Relaxed structures: B2S2O9

Hydrostatic pressure was applied to B2S2O9. The atoms and the lattice relaxed at each pressure.

B2S2O9 (C2), at 1.5 GPa, relaxed in HSE06+D3 (VASP):
{"group": "C2", "cell": {"a": 7.751, "b": 4.152, "c": 8.366, "beta": 95.0}, "sites": [["B", "4c", 0.0012, 0.0003, 0.8517], ["O", "2a", 0, 0.8581, 0], ["O", "4c", 0.0382, 0.7651, 0.7244], ["O", "4c", 0.1293, 0.2686, 0.8574], ["O", "4c", 0.1674, 0.1547, 0.2099], ["O", "4c", 0.168, 0.3545, 0.577], ["S", "4c", 0.1672, 0.499, 0.7267]]}

B2S2O9 (C2), at 1.5 GPa, relaxed in rev-vdW-DF2 (VASP):
{"group": "C2", "cell": {"a": 7.794, "b": 4.142, "c": 8.297, "beta": 95.66}, "sites": [["B", "4c", 0.0016, 0.0003, 0.8506], ["O", "2a", 0, 0.8519, 0], ["O", "4c", 0.0344, 0.767, 0.7179], ["O", "4c", 0.1329, 0.2676, 0.8605], ["O", "4c", 0.1665, 0.1656, 0.2119], ["O", "4c", 0.1674, 0.3461, 0.5713], ["S", "4c", 0.1672, 0.4987, 0.7232]]}

B2S2O9 (C2), at 1.5 GPa, relaxed in r2SCAN+D3(BJ) (VASP):
{"group": "C2", "cell": {"a": 7.755, "b": 4.126, "c": 8.218, "beta": 95.55}, "sites": [["B", "4c", 0.0013, 0.0005, 0.8497], ["O", "2a", 0, 0.8534, 0], ["O", "4c", 0.0354, 0.7662, 0.7174], ["O", "4c", 0.1316, 0.2686, 0.8584], ["O", "4c", 0.1672, 0.1625, 0.2131], ["O", "4c", 0.1675, 0.3477, 0.5702], ["S", "4c", 0.167, 0.4991, 0.7222]]}

B2S2O9 (C2), at 3 GPa, relaxed in HSE06+D3 (VASP):
{"group": "C2", "cell": {"a": 7.734, "b": 4.117, "c": 8.192, "beta": 95.47}, "sites": [["B", "4c", 0.001, 0.0007, 0.8494], ["O", "2a", 0, 0.8541, 0], ["O", "4c", 0.0367, 0.7661, 0.7184], ["O", "4c", 0.1301, 0.2693, 0.8571], ["O", "4c", 0.1675, 0.3499, 0.5709], ["O", "4c", 0.1677, 0.1588, 0.2127], ["S", "4c", 0.1668, 0.4993, 0.7227]]}

B2S2O9 (C2), at 3 GPa, relaxed in rev-vdW-DF2 (VASP):
{"group": "C2", "cell": {"a": 7.776, "b": 4.104, "c": 8.146, "beta": 96.2}, "sites": [["B", "4c", 0.0013, 0.0007, 0.8488], ["O", "2a", 0, 0.8478, 0], ["O", "4c", 0.0326, 0.7679, 0.7125], ["O", "4c", 0.1338, 0.2682, 0.8606], ["O", "4c", 0.1669, 0.3415, 0.5662], ["O", "4c", 0.1669, 0.17, 0.2141], ["S", "4c", 0.1668, 0.499, 0.7199]]}

B2S2O9 (C2), at 3 GPa, relaxed in r2SCAN+D3(BJ) (VASP):
{"group": "C2", "cell": {"a": 7.739, "b": 4.091, "c": 8.083, "beta": 96.07}, "sites": [["B", "4c", 0.0009, 0.0009, 0.8481], ["O", "2a", 0, 0.8495, 0], ["O", "4c", 0.0336, 0.7671, 0.7125], ["O", "4c", 0.1324, 0.2691, 0.8586], ["O", "4c", 0.167, 0.3434, 0.5657], ["O", "4c", 0.1677, 0.1666, 0.2149], ["S", "4c", 0.1665, 0.4994, 0.7192]]}

B2S2O9 (C2), at 6 GPa, relaxed in HSE06+D3 (VASP):
{"group": "C2", "cell": {"a": 7.698, "b": 4.053, "c": 7.975, "beta": 96.34}, "sites": [["B", "4c", 0.0006, 0.0013, 0.8469], ["O", "2a", 0, 0.847, 0], ["O", "4c", 0.0337, 0.7675, 0.7105], ["O", "4c", 0.132, 0.27, 0.8578], ["O", "4c", 0.1668, 0.3424, 0.564], ["O", "4c", 0.1682, 0.1667, 0.2155], ["S", "4c", 0.1662, 0.4999, 0.7181]]}

B2S2O9 (C2), at 6 GPa, relaxed in rev-vdW-DF2 (VASP):
{"group": "C2", "cell": {"a": 7.746, "b": 4.034, "c": 7.956, "beta": 97.21}, "sites": [["B", "4c", 0.0009, 0.0014, 0.8467], ["O", "2a", 0, 0.8406, 0], ["O", "4c", 0.0296, 0.7693, 0.7053], ["O", "4c", 0.1356, 0.269, 0.8618], ["O", "4c", 0.1662, 0.3338, 0.5607], ["O", "4c", 0.1675, 0.178, 0.2162], ["S", "4c", 0.1661, 0.4996, 0.7162]]}

B2S2O9 (C2), at 6 GPa, relaxed in r2SCAN+D3(BJ) (VASP):
{"group": "C2", "cell": {"a": 7.708, "b": 4.025, "c": 7.907, "beta": 97.02}, "sites": [["B", "4c", 0.0005, 0.0015, 0.8463], ["O", "2a", 0, 0.8425, 0], ["O", "4c", 0.0306, 0.7684, 0.7058], ["O", "4c", 0.1341, 0.2698, 0.8598], ["O", "4c", 0.1663, 0.3361, 0.5607], ["O", "4c", 0.1682, 0.1743, 0.2167], ["S", "4c", 0.1658, 0.5, 0.7159]]}
